Relaxed structures: La2NiZn

Biaxial strain was applied to La2NiZn in the (001) plane. Positive strain is tensile. Indices refer to the conventional cell of the ordered crystal (Amm2). The atoms and the rest of the lattice relaxed, so that the only stress is the imposed one.

La2NiZn (Amm2), relaxed in MS0 (VASP):
{"group": "Amm2", "cell": {"a": 4.524, "b": 3.919, "c": 11.233}, "sites": [["La", "2a", 0, 0, 0.0108], ["La", "2b", 0.5, 0, 0.2796], ["Ni", "2a", 0, 0, 0.6899], ["Zn", "2b", 0.5, 0, 0.5748]]}

La2NiZn (Amm2), relaxed in HISS (our DFT code):
{"group": "Amm2", "cell": {"a": 4.678, "b": 3.89, "c": 11.612}, "sites": [["La", "2a", 0, 0, 0.0142], ["La", "2b", 0.5, 0, 0.2798], ["Ni", "2a", 0, 0, 0.6833], ["Zn", "2b", 0.5, 0, 0.5777]]}

La2NiZn (Amm2), relaxed in AM05 (SIESTA):
{"group": "Amm2", "cell": {"a": 4.374, "b": 3.865, "c": 11.137}, "sites": [["La", "2a", 0, 0, 0.9997], ["La", "2b", 0.5, 0, 0.2851], ["Ni", "2a", 0, 0, 0.6923], ["Zn", "2b", 0.5, 0, 0.578]]}

La2NiZn (Amm2), -1.5% biaxial strain in the (001) plane, relaxed in r2SCAN (our DFT code):
{"group": "Amm2", "cell": {"a": 4.495, "b": 3.861, "c": 11.666}, "sites": [["La", "2a", 0, 0, 0.0101], ["La", "2b", 0.5, 0, 0.2792], ["Ni", "2a", 0, 0, 0.6902], ["Zn", "2b", 0.5, 0, 0.5756]]}

La2NiZn (Amm2), -1.5% biaxial strain in the (001) plane, relaxed in PBEsol (our DFT code):
{"group": "Amm2", "cell": {"a": 4.392, "b": 3.838, "c": 11.317}, "sites": [["La", "2a", 0, 0, 0.0034], ["La", "2b", 0.5, 0, 0.2822], ["Ni", "2a", 0, 0, 0.6936], ["Zn", "2b", 0.5, 0, 0.5759]]}

La2NiZn (Amm2), -1.5% biaxial strain in the (001) plane, relaxed in MS0 (VASP):
{"group": "Amm2", "cell": {"a": 4.447, "b": 3.848, "c": 11.538}, "sites": [["La", "2a", 0, 0, 0.0096], ["La", "2b", 0.5, 0, 0.2794], ["Ni", "2a", 0, 0, 0.689], ["Zn", "2b", 0.5, 0, 0.5772]]}

La2NiZn (Amm2), -1.5% biaxial strain in the (001) plane, relaxed in HSE06 (our DFT code):
{"group": "Amm2", "cell": {"a": 4.575, "b": 3.846, "c": 11.791}, "sites": [["La", "2a", 0, 0, 0.013], ["La", "2b", 0.5, 0, 0.2794], ["Ni", "2a", 0, 0, 0.6865], ["Zn", "2b", 0.5, 0, 0.5761]]}

La2NiZn (Amm2), -1.5% biaxial strain in the (001) plane, relaxed in AM05 (SIESTA):
{"group": "Amm2", "cell": {"a": 4.312, "b": 3.803, "c": 11.34}, "sites": [["La", "2a", 0, 0, 0.9978], ["La", "2b", 0.5, 0, 0.2851], ["Ni", "2a", 0, 0, 0.6937], ["Zn", "2b", 0.5, 0, 0.5785]]}

La2NiZn (Amm2), +1.5% biaxial strain in the (001) plane, relaxed in r2SCAN (our DFT code):
{"group": "Amm2", "cell": {"a": 4.631, "b": 3.979, "c": 11.21}, "sites": [["La", "2a", 0, 0, 0.0113], ["La", "2b", 0.5, 0, 0.2798], ["Ni", "2a", 0, 0, 0.6892], ["Zn", "2b", 0.5, 0, 0.5749]]}

La2NiZn (Amm2), +1.5% biaxial strain in the (001) plane, relaxed in PBEsol (our DFT code):
{"group": "Amm2", "cell": {"a": 4.526, "b": 3.955, "c": 10.867}, "sites": [["La", "2a", 0, 0, 0.0043], ["La", "2b", 0.5, 0, 0.2829], ["Ni", "2a", 0, 0, 0.692], ["Zn", "2b", 0.5, 0, 0.5759]]}

La2NiZn (Amm2), +1.5% biaxial strain in the (001) plane, relaxed in MS0 (VASP):
{"group": "Amm2", "cell": {"a": 4.582, "b": 3.965, "c": 11.099}, "sites": [["La", "2a", 0, 0, 0.0113], ["La", "2b", 0.5, 0, 0.2796], ["Ni", "2a", 0, 0, 0.6897], ["Zn", "2b", 0.5, 0, 0.5744]]}

La2NiZn (Amm2), +1.5% biaxial strain in the (001) plane, relaxed in HSE06 (our DFT code):
{"group": "Amm2", "cell": {"a": 4.715, "b": 3.963, "c": 11.33}, "sites": [["La", "2a", 0, 0, 0.0143], ["La", "2b", 0.5, 0, 0.2796], ["Ni", "2a", 0, 0, 0.6858], ["Zn", "2b", 0.5, 0, 0.5754]]}

La2NiZn (Amm2), +1.5% biaxial strain in the (001) plane, relaxed in AM05 (SIESTA):
{"group": "Amm2", "cell": {"a": 4.443, "b": 3.918, "c": 10.927}, "sites": [["La", "2a", 0, 0, 0.9999], ["La", "2b", 0.5, 0, 0.2855], ["Ni", "2a", 0, 0, 0.6912], ["Zn", "2b", 0.5, 0, 0.5785]]}

La2NiZn (Amm2), +3% biaxial strain in the (001) plane, relaxed in r2SCAN (our DFT code):
{"group": "Amm2", "cell": {"a": 4.7, "b": 4.038, "c": 10.984}, "sites": [["La", "2a", 0, 0, 0.0105], ["La", "2b", 0.5, 0, 0.2803], ["Ni", "2a", 0, 0, 0.689], ["Zn", "2b", 0.5, 0, 0.5753]]}

La2NiZn (Amm2), +3% biaxial strain in the (001) plane, relaxed in PBEsol (our DFT code):
{"group": "Amm2", "cell": {"a": 4.592, "b": 4.013, "c": 10.657}, "sites": [["La", "2a", 0, 0, 0.0031], ["La", "2b", 0.5, 0, 0.2834], ["Ni", "2a", 0, 0, 0.6918], ["Zn", "2b", 0.5, 0, 0.5768]]}

La2NiZn (Amm2), +3% biaxial strain in the (001) plane, relaxed in MS0 (VASP):
{"group": "Amm2", "cell": {"a": 4.65, "b": 4.024, "c": 10.911}, "sites": [["La", "2a", 0, 0, 0.0108], ["La", "2b", 0.5, 0, 0.28], ["Ni", "2a", 0, 0, 0.6895], ["Zn", "2b", 0.5, 0, 0.5749]]}

La2NiZn (Amm2), +3% biaxial strain in the (001) plane, relaxed in HSE06 (our DFT code):
{"group": "Amm2", "cell": {"a": 4.784, "b": 4.022, "c": 11.129}, "sites": [["La", "2a", 0, 0, 0.0142], ["La", "2b", 0.5, 0, 0.2797], ["Ni", "2a", 0, 0, 0.6859], ["Zn", "2b", 0.5, 0, 0.5753]]}

La2NiZn (Amm2), +3% biaxial strain in the (001) plane, relaxed in HISS (our DFT code):
{"group": "Amm2", "cell": {"a": 4.822, "b": 4.008, "c": 11.157}, "sites": [["La", "2a", 0, 0, 0.0149], ["La", "2b", 0.5, 0, 0.2801], ["Ni", "2a", 0, 0, 0.684], ["Zn", "2b", 0.5, 0, 0.5762]]}

La2NiZn (Amm2), +3% biaxial strain in the (001) plane, relaxed in AM05 (SIESTA):
{"group": "Amm2", "cell": {"a": 4.509, "b": 3.976, "c": 10.743}, "sites": [["La", "2a", 0, 0, 0], ["La", "2b", 0.5, 0, 0.2855], ["Ni", "2a", 0, 0, 0.691], ["Zn", "2b", 0.5, 0, 0.5786]]}

La2NiZn (Amm2), +3% biaxial strain in the (001) plane, other dimensions held, relaxed in r2SCAN (our DFT code):
{"group": "Amm2", "cell": {"a": 4.7, "b": 4.038, "c": 11.435}, "sites": [["La", "2a", 0, 0, 0.0154], ["La", "2b", 0.5, 0, 0.278], ["Ni", "2a", 0, 0, 0.6859], ["Zn", "2b", 0.5, 0, 0.5758]]}

La2NiZn (Amm2), +3% biaxial strain in the (001) plane, other dimensions held, relaxed in PBEsol (our DFT code):
{"group": "Amm2", "cell": {"a": 4.592, "b": 4.013, "c": 11.086}, "sites": [["La", "2a", 0, 0, 0.0099], ["La", "2b", 0.5, 0, 0.2805], ["Ni", "2a", 0, 0, 0.689], ["Zn", "2b", 0.5, 0, 0.5758]]}

La2NiZn (Amm2), +3% biaxial strain in the (001) plane, other dimensions held, relaxed in MS0 (VASP):
{"group": "Amm2", "cell": {"a": 4.65, "b": 4.024, "c": 11.302}, "sites": [["La", "2a", 0, 0, 0.0149], ["La", "2b", 0.5, 0, 0.2781], ["Ni", "2a", 0, 0, 0.6856], ["Zn", "2b", 0.5, 0, 0.5766]]}

La2NiZn (Amm2), +3% biaxial strain in the (001) plane, other dimensions held, relaxed in HSE06 (our DFT code):
{"group": "Amm2", "cell": {"a": 4.784, "b": 4.022, "c": 11.549}, "sites": [["La", "2a", 0, 0, 0.0177], ["La", "2b", 0.5, 0, 0.2781], ["Ni", "2a", 0, 0, 0.6828], ["Zn", "2b", 0.5, 0, 0.5766]]}

La2NiZn (Amm2), +3% biaxial strain in the (001) plane, other dimensions held, relaxed in AM05 (SIESTA):
{"group": "Amm2", "cell": {"a": 4.509, "b": 3.976, "c": 11.14}, "sites": [["La", "2a", 0, 0, 0.0059], ["La", "2b", 0.5, 0, 0.2833], ["Ni", "2a", 0, 0, 0.6882], ["Zn", "2b", 0.5, 0, 0.5778]]}
